Relaxed structures: Ta2VB6

One point defect at a time was put into Ta2VB6: V vacancy; Ta-on-V antisite; B interstitial. The perfect cell has 36 atoms. Its lattice was held, and the atoms relaxed.

Ta2VB6 (R-3m), relaxed in r2SCAN:
{"group": "R-3m", "cell": {"a": 5.294, "c": 9.727}, "sites": [["B", "18f", 0, 0.3358, 0], ["Ta", "6c", 0, 0, 0.1646], ["V", "3b", 0, 0, 0.5]]}

A neutral V vacancy in Ta2VB6 (R-3m), 36-atom cell, relaxed in r2SCAN:
{"group": "R-3m", "cell": {"a": 10.587, "c": 9.727}, "sites": [["B", "18g", 0, 0.168, 0.5], ["B", "18g", 0, 0.3327, 0.5], ["B", "36i", 0.001, 0.1652, 0.1637], ["Ta", "6c", 0, 0, 0.3339], ["Ta", "18h", 0.0014, 0.5007, 0.6653], ["V", "9e", 0, 0.5, 0]]}

A neutral V vacancy in Ta2VB6 (R-3m), 36-atom cell, relaxed in PBE:
{"group": "R-3m", "cell": {"a": 10.622, "c": 9.772}, "sites": [["B", "18f", 0, 0.1679, 0], ["B", "18f", 0, 0.3327, 0], ["B", "36i", 0.001, 0.1652, 0.6638], ["Ta", "6c", 0, 0, 0.1664], ["Ta", "18h", 0.0015, 0.5007, 0.1654], ["V", "9d", 0, 0.5, 0.5]]}

A neutral Ta-on-V antisite in Ta2VB6 (R-3m), 36-atom cell, relaxed in r2SCAN:
{"group": "R-3m", "cell": {"a": 10.587, "c": 9.727}, "sites": [["B", "18g", 0, 0.1675, 0.5], ["B", "18g", 0, 0.3314, 0.5], ["B", "36i", 0.0015, 0.1684, 0.1692], ["Ta", "3a", 0, 0, 0], ["Ta", "6c", 0, 0, 0.3351], ["Ta", "18h", 0.0002, 0.5001, 0.335], ["V", "9e", 0, 0.5, 0]]}

A neutral Ta-on-V antisite in Ta2VB6 (R-3m), 36-atom cell, relaxed in PBE:
{"group": "R-3m", "cell": {"a": 10.622, "c": 9.772}, "sites": [["B", "18f", 0, 0.1675, 0], ["B", "18f", 0, 0.3314, 0], ["B", "36i", 0.0015, 0.1683, 0.6692], ["Ta", "3b", 0, 0, 0.5], ["Ta", "6c", 0, 0, 0.1649], ["Ta", "18h", 0.0003, 0.5002, 0.8348], ["V", "9d", 0, 0.5, 0.5]]}

A neutral B interstitial in Ta2VB6 (R-3m), 36-atom cell, relaxed in r2SCAN:
37
Lattice="-3.0562 -5.2935 3.2424 3.0562 -5.2935 -3.2424 6.1124 0 3.2424" pbc="T T T"
B 3.016 -7.035 -1.621
B 4.566 -6.129 -1.602
B 1.57 -4.256 -1.596
B 1.945 -5.786 -1.086
Ta 1.501 -7.885 -0.008
Ta 0.018 -5.262 -0.002
Ta 6.094 -5.325 0.002
Ta 9.107 -5.298 0.008
Ta 1.517 -2.6 0.027
V 3.179 -5.264 0.314
B 7.511 -6.732 1.086
B 1.511 -9.697 1.611
B 4.534 -9.73 1.621
B 0.011 -8.751 1.625
B 3.047 -8.829 1.615
B 5.999 -7.172 1.596
B 3.05 -7.064 1.643
B -0.003 -7.002 1.621
B -1.527 -6.164 1.627
B 1.516 -4.408 1.643
B 4.624 -4.434 1.621
B -0.05 -3.536 1.602
B 3.051 -3.526 1.621
B 6.145 -3.511 1.583
B 3.048 -1.756 1.6
B 4.585 -6.213 1.659
B 1.529 -6.147 1.664
V 4.62 -2.768 2.928
Ta 1.53 -7.949 3.229
V 4.565 -7.929 3.242
V 0.019 -5.305 3.242
Ta 1.482 -2.66 3.215
Ta 3.065 -5.29 3.255
B 3.058 -7.05 4.842
B 1.504 -6.191 4.82
B 4.569 -4.401 4.874
B 3 -3.574 4.86

A neutral B interstitial in Ta2VB6 (R-3m), 36-atom cell, relaxed in PBE:
37
Lattice="-3.0662 -5.3108 3.2573 3.0662 -5.3108 -3.2573 6.1324 0 3.2573" pbc="T T T"
B 3.028 -7.059 -1.629
B 4.581 -6.149 -1.608
B 1.573 -4.265 -1.611
B 1.956 -5.799 -1.101
Ta 1.507 -7.916 -0.009
Ta 0.019 -5.281 -0.004
Ta 6.117 -5.342 0.004
Ta 9.142 -5.313 0.009
Ta 1.523 -2.61 0.029
V 3.193 -5.275 0.312
B 7.534 -6.76 1.101
B 4.55 -9.762 1.628
B 1.516 -9.729 1.621
B 3.058 -8.858 1.624
B 0.012 -8.78 1.633
B 6.013 -7.196 1.611
B 3.06 -7.087 1.649
B -0.002 -7.025 1.63
B -1.532 -6.185 1.633
B 1.521 -4.423 1.649
B 4.639 -4.449 1.629
B -0.049 -3.548 1.608
B 3.061 -3.538 1.629
B 6.162 -3.521 1.592
B 3.057 -1.761 1.608
B 1.534 -6.168 1.669
B 4.597 -6.232 1.666
V 4.631 -2.783 2.946
Ta 1.534 -7.974 3.244
Ta 1.488 -2.669 3.229
V 4.58 -7.955 3.257
V 0.013 -5.318 3.257
Ta 3.074 -5.308 3.27
B 1.509 -6.211 4.845
B 3.068 -7.073 4.865
B 4.584 -4.415 4.893
B 3.01 -3.586 4.881
